Relaxed structures: Pb2CdSn3S6

In Pb2CdSn3S6, every S atom was replaced by Se or Te. Each began in the structure of Pb2CdSn3S6, and the atoms and the lattice relaxed within its symmetry.

Pb2CdSn3S6 (C2/m), relaxed in MS0 (VASP):
{"group": "C2/m", "cell": {"a": 17.961, "b": 4.139, "c": 8.333, "beta": 102.64}, "sites": [["Cd", "2c", 0, 0, 0.5], ["Pb", "4i", 0.1674, 0.5, 0.8334], ["S", "4i", 0.0046, 0.5, 0.2539], ["S", "4i", 0.1467, 0, 0.5569], ["S", "4i", 0.1631, 0, 0.0721], ["Sn", "2a", 0, 0, 0], ["Sn", "4i", 0.1554, 0.5, 0.3355]]}

Pb2CdSn3S6 (C2/m), relaxed in LDA (SIESTA):
{"group": "C2/m", "cell": {"a": 17.618, "b": 4.063, "c": 8.108, "beta": 103.49}, "sites": [["Cd", "2c", 0, 0, 0.5], ["Pb", "4i", 0.1645, 0.5, 0.8308], ["S", "4i", 0.0051, 0.5, 0.2645], ["S", "4i", 0.1526, 0, 0.5722], ["S", "4i", 0.1641, 0, 0.0895], ["Sn", "2a", 0, 0, 0], ["Sn", "4i", 0.1642, 0.5, 0.3368]]}

Pb2CdSn3Se6 (C2/m), relaxed in HSE06 (our DFT code):
{"group": "C2/m", "cell": {"a": 18.577, "b": 4.287, "c": 8.571, "beta": 103.54}, "sites": [["Cd", "2c", 0, 0, 0.5], ["Pb", "4i", 0.1655, 0.5, 0.8317], ["Se", "4i", 0.0047, 0.5, 0.256], ["Se", "4i", 0.1513, 0, 0.5709], ["Se", "4i", 0.1646, 0, 0.0864], ["Sn", "2a", 0, 0, 0], ["Sn", "4i", 0.1597, 0.5, 0.3352]]}

Pb2CdSn3Se6 (C2/m), relaxed in LDA (SIESTA):
{"group": "C2/m", "cell": {"a": 18.255, "b": 4.215, "c": 8.395, "beta": 103.49}, "sites": [["Cd", "2c", 0, 0, 0.5], ["Pb", "4i", 0.1643, 0.5, 0.8303], ["Se", "4i", 0.0044, 0.5, 0.2659], ["Se", "4i", 0.1566, 0, 0.5729], ["Se", "4i", 0.1651, 0, 0.0875], ["Sn", "2a", 0, 0, 0], ["Sn", "4i", 0.1664, 0.5, 0.335]]}

Pb2CdSn3Te6 (C2/m), relaxed in MS0 (VASP):
{"group": "C2/m", "cell": {"a": 19.448, "b": 4.483, "c": 8.946, "beta": 103.18}, "sites": [["Cd", "2c", 0, 0, 0.5], ["Pb", "4i", 0.1651, 0.5, 0.8315], ["Sn", "2a", 0, 0, 0], ["Sn", "4i", 0.1673, 0.5, 0.334], ["Te", "4i", 0.003, 0.5, 0.2599], ["Te", "4i", 0.1618, 0, 0.5753], ["Te", "4i", 0.165, 0, 0.0873]]}

Pb2CdSn3Te6 (C2/m), relaxed in HSE06 (our DFT code):
{"group": "C2/m", "cell": {"a": 19.592, "b": 4.517, "c": 9.017, "beta": 103.25}, "sites": [["Cd", "2c", 0, 0, 0.5], ["Pb", "4i", 0.1654, 0.5, 0.8321], ["Sn", "2a", 0, 0, 0], ["Sn", "4i", 0.1653, 0.5, 0.3346], ["Te", "4i", 0.0033, 0.5, 0.2588], ["Te", "4i", 0.1597, 0, 0.5745], ["Te", "4i", 0.1649, 0, 0.0875]]}

Pb2CdSn3Te6 (C2/m), relaxed in LDA (SIESTA):
{"group": "C2/m", "cell": {"a": 19.251, "b": 4.435, "c": 8.838, "beta": 103.15}, "sites": [["Cd", "2c", 0, 0, 0.5], ["Pb", "4i", 0.1646, 0.5, 0.8321], ["Sn", "2a", 0, 0, 0], ["Sn", "4i", 0.1684, 0.5, 0.3353], ["Te", "4i", 0.0034, 0.5, 0.265], ["Te", "4i", 0.1604, 0, 0.5753], ["Te", "4i", 0.1652, 0, 0.088]]}

Pb2CdSn3Se6 (C2/m), held on the lattice of Pb2CdSn3S6, relaxed in PBEsol (our DFT code):
{"group": "C2/m", "cell": {"a": 17.728, "b": 4.089, "c": 8.169, "beta": 103.66}, "sites": [["Cd", "2c", 0, 0, 0.5], ["Pb", "4i", 0.1643, 0.5, 0.8324], ["Se", "4i", 0.0045, 0.5, 0.2633], ["Se", "4i", 0.16, 0, 0.5748], ["Se", "4i", 0.1652, 0, 0.0902], ["Sn", "2a", 0, 0, 0], ["Sn", "4i", 0.168, 0.5, 0.3361]]}

Pb2CdSn3Se6 (C2/m), held on the lattice of Pb2CdSn3S6, relaxed in HSE06 (our DFT code):
{"group": "C2/m", "cell": {"a": 17.934, "b": 4.128, "c": 8.416, "beta": 101.4}, "sites": [["Cd", "2c", 0, 0, 0.5], ["Pb", "4i", 0.1655, 0.5, 0.8306], ["Se", "4i", 0.0036, 0.5, 0.2612], ["Se", "4i", 0.1578, 0, 0.5704], ["Se", "4i", 0.1637, 0, 0.0843], ["Sn", "2a", 0, 0, 0], ["Sn", "4i", 0.165, 0.5, 0.3344]]}

Pb2CdSn3Se6 (C2/m), held on the lattice of Pb2CdSn3S6, relaxed in LDA (SIESTA):
{"group": "C2/m", "cell": {"a": 17.617, "b": 4.063, "c": 8.107, "beta": 103.48}, "sites": [["Cd", "2c", 0, 0, 0.5], ["Pb", "4i", 0.164, 0.5, 0.8318], ["Se", "4i", 0.0049, 0.5, 0.2665], ["Se", "4i", 0.1587, 0, 0.5741], ["Se", "4i", 0.1654, 0, 0.0896], ["Sn", "2a", 0, 0, 0], ["Sn", "4i", 0.169, 0.5, 0.3362]]}
